Relaxed structures: Fe2TeSeS2

Hydrostatic pressure was applied to Fe2TeSeS2. The atoms and the lattice relaxed at each pressure.

Fe2TeSeS2 (Pm), relaxed in rMS-RPBEl (VASP):
{"group": "Pm", "cell": {"a": 4.811, "b": 3.572, "c": 5.731, "beta": 94.5}, "sites": [["Fe", "1a", 0.9943, 0, 0.0067], ["Fe", "1b", 0.5097, 0.5, 0.494], ["S", "1b", 0.2705, 0.5, 0.1408], ["S", "1b", 0.7293, 0.5, 0.8618], ["Se", "1a", 0.7747, 0, 0.359], ["Te", "1a", 0.2215, 0, 0.6376]]}

Fe2TeSeS2 (Pm), at 4 GPa, relaxed in r2SCAN (VASP):
{"group": "Pm", "cell": {"a": 4.769, "b": 3.531, "c": 5.683, "beta": 94.55}, "sites": [["Fe", "1a", 0.9943, 0, 0.0067], ["Fe", "1b", 0.5094, 0.5, 0.4937], ["S", "1b", 0.2732, 0.5, 0.1402], ["S", "1b", 0.7264, 0.5, 0.8633], ["Se", "1a", 0.7759, 0, 0.3578], ["Te", "1a", 0.2208, 0, 0.6383]]}

Fe2TeSeS2 (Pm), at 4 GPa, relaxed in PBEsol (GPAW):
{"group": "Pm", "cell": {"a": 4.709, "b": 3.506, "c": 5.633, "beta": 94.67}, "sites": [["Fe", "1a", 0.9938, 0, 0.0068], ["Fe", "1b", 0.5108, 0.5, 0.494], ["S", "1b", 0.2704, 0.5, 0.1401], ["S", "1b", 0.7293, 0.5, 0.8628], ["Se", "1a", 0.7721, 0, 0.3554], ["Te", "1a", 0.2237, 0, 0.6408]]}

Fe2TeSeS2 (Pm), at 4 GPa, relaxed in rMS-RPBEl (VASP):
{"group": "Pm", "cell": {"a": 4.748, "b": 3.539, "c": 5.675, "beta": 94.29}, "sites": [["Fe", "1a", 0.9941, 0, 0.0069], ["Fe", "1b", 0.5104, 0.5, 0.494], ["S", "1b", 0.2739, 0.5, 0.1389], ["S", "1b", 0.7258, 0.5, 0.8639], ["Se", "1a", 0.7748, 0, 0.3584], ["Te", "1a", 0.2211, 0, 0.6379]]}

Fe2TeSeS2 (Pm), at 8 GPa, relaxed in r2SCAN (VASP):
{"group": "Pm", "cell": {"a": 4.717, "b": 3.502, "c": 5.637, "beta": 94.4}, "sites": [["Fe", "1a", 0.9942, 0, 0.0068], ["Fe", "1b", 0.5099, 0.5, 0.4937], ["S", "1b", 0.2757, 0.5, 0.1387], ["S", "1b", 0.7239, 0.5, 0.8648], ["Se", "1a", 0.7759, 0, 0.3574], ["Te", "1a", 0.2205, 0, 0.6386]]}

Fe2TeSeS2 (Pm), at 8 GPa, relaxed in PBEsol (GPAW):
{"group": "Pm", "cell": {"a": 4.658, "b": 3.48, "c": 5.591, "beta": 94.56}, "sites": [["Fe", "1a", 0.9938, 0, 0.0069], ["Fe", "1b", 0.5111, 0.5, 0.494], ["S", "1b", 0.273, 0.5, 0.1388], ["S", "1b", 0.7266, 0.5, 0.8643], ["Se", "1a", 0.7723, 0, 0.3551], ["Te", "1a", 0.2232, 0, 0.641]]}

Fe2TeSeS2 (Pm), at 8 GPa, relaxed in rMS-RPBEl (VASP):
{"group": "Pm", "cell": {"a": 4.691, "b": 3.51, "c": 5.629, "beta": 94.15}, "sites": [["Fe", "1a", 0.9936, 0, 0.0069], ["Fe", "1b", 0.5109, 0.5, 0.4939], ["S", "1b", 0.2765, 0.5, 0.1374], ["S", "1b", 0.7232, 0.5, 0.8655], ["Se", "1a", 0.7749, 0, 0.3579], ["Te", "1a", 0.2209, 0, 0.6383]]}

Fe2TeSeS2 (Pm), at 12 GPa, relaxed in r2SCAN (VASP):
{"group": "Pm", "cell": {"a": 4.671, "b": 3.475, "c": 5.597, "beta": 94.3}, "sites": [["Fe", "1a", 0.9941, 0, 0.0069], ["Fe", "1b", 0.5102, 0.5, 0.4937], ["S", "1b", 0.2777, 0.5, 0.1375], ["S", "1b", 0.7219, 0.5, 0.866], ["Se", "1a", 0.7759, 0, 0.3571], ["Te", "1a", 0.2201, 0, 0.6388]]}

Fe2TeSeS2 (Pm), at 12 GPa, relaxed in PBEsol (GPAW):
{"group": "Pm", "cell": {"a": 4.613, "b": 3.457, "c": 5.555, "beta": 94.49}, "sites": [["Fe", "1a", 0.9938, 0, 0.007], ["Fe", "1b", 0.5114, 0.5, 0.494], ["S", "1b", 0.2752, 0.5, 0.1376], ["S", "1b", 0.7244, 0.5, 0.8655], ["Se", "1a", 0.7724, 0, 0.3547], ["Te", "1a", 0.2227, 0, 0.6412]]}

Fe2TeSeS2 (Pm), at 12 GPa, relaxed in rMS-RPBEl (VASP):
{"group": "Pm", "cell": {"a": 4.645, "b": 3.483, "c": 5.588, "beta": 94.08}, "sites": [["Fe", "1a", 0.9935, 0, 0.0071], ["Fe", "1b", 0.5113, 0.5, 0.4939], ["S", "1b", 0.2786, 0.5, 0.1362], ["S", "1b", 0.7211, 0.5, 0.8668], ["Se", "1a", 0.7748, 0, 0.3574], ["Te", "1a", 0.2206, 0, 0.6387]]}
